Rb6Fe2O5 (Cm)

The starting structure is Materials Project mp-33816.

VASP relaxed the atoms and the lattice in PBE+U, with PBE PAW potentials (O, Fe_pv, Rb_sv), a 520 eV cutoff, Gaussian smearing of 0.05 eV, U = 5.3 eV on Fe d and 4×4×3 k-points along the computed cell's own vectors. r2SCAN was run once at that geometry, with no U, from the same starting spins. The spins are collinear and spin–orbit coupling is left out, so no moment has an orbital part. An atom's moment is the part within a sphere round it, so the atoms' moments needn't add up to the cell's. In a test, such moments on V to Ni lay typically 0.2 to 0.4 μB from measured ordered moments. In a test, a search of spin orders like the one below ended with antiparallel spins for three in four known antiferromagnets, and with parallel ones for seven in eight ferromagnets.

Computing times, on virtual CPUs of a shared server
Method | k-points | Work | Runs | Total CPU time
PBE+U (VASP) | 4×4×3 | 1 cell of 13 atoms, relaxed | 12 | 4 h
r2SCAN (VASP) | 4×4×3 | 1 cell of 13 atoms, fixed geometry | 1 | 27 min
A total includes any relaxation, mostly from another method's geometry, and further runs for band edges, spin states, other properties or references, whose cells and meshes can differ.

The atoms moved far, or the cell changed much in shape, as it relaxed. So its bonds may not be those of the starting structure. The PBE+U formation energy is against the pure elements, each relaxed by the same method but with no U on Fe. It includes the fitted corrections of Wang et al. (2021) that the Materials Project uses: −0.687 eV for each O and −2.256 eV for each Fe. In a test on known compounds, such values lay typically 0.05 eV per atom from measured enthalpies, and over 0.18 in one case of ten. It doesn't show whether the crystal is stable against other compounds.

The crystal is monoclinic (Cm). Its 13-atom cell in extended XYZ format, in Å:
13
Lattice="3.6089 -6.0557 0.0751 3.6089 6.0557 0.0751 -0.5383 0 7.0542" pbc="T T T"
O 4.997 1.638 1.618
O 1.838 1.642 5.424
O 4.997 -1.638 1.618
O 6.657 0 3.982
O 1.838 -1.642 5.424
Fe 5.615 0 2.354
Fe 1.075 0 4.859
Rb 3.126 3.466 7.048
Rb 3.396 3.144 3.548
Rb 4.328 0 5.764
Rb 2.56 0 1.244
Rb 3.396 -3.144 3.548
Rb 3.126 -3.466 7.048

Spin moments in μB, in the same order of atoms:
PBE+U: 0.08 −0.08 0.08 0.00 −0.08 3.66 −3.66 0.00 0.00 0.00 0.00 0.00 0.00
r2SCAN: 0.16 −0.16 0.16 0.00 −0.16 3.49 −3.49 0.00 0.00 0.00 0.00 0.00 0.00

Net spin moment of the 13-atom cell: PBE+U gives 0.00 μB, r2SCAN gives 0.00 μB
Formation energy: PBE+U gives −1.442 eV/atom
Volume: PBE+U gives 23.76 Å³ per atom

In PBE+U the state given has antiparallel spins that cancel, and a gap at the computed k-points. Its spins started with sizes of 5 μB on Fe. The crystal was first relaxed from a start with parallel spins, and two other patterns of signs were then tried at that geometry. The lower lay 33 meV per atom of Fe below the first state, so it was relaxed in its turn and is the one given. The first had parallel spins, with a net moment of 8.00 μB for this cell. An order that wasn't tried may lie lower. The relaxation kept the symmetry of the atoms and their starting spins. Any distortions of under 0.02 Å were then averaged out.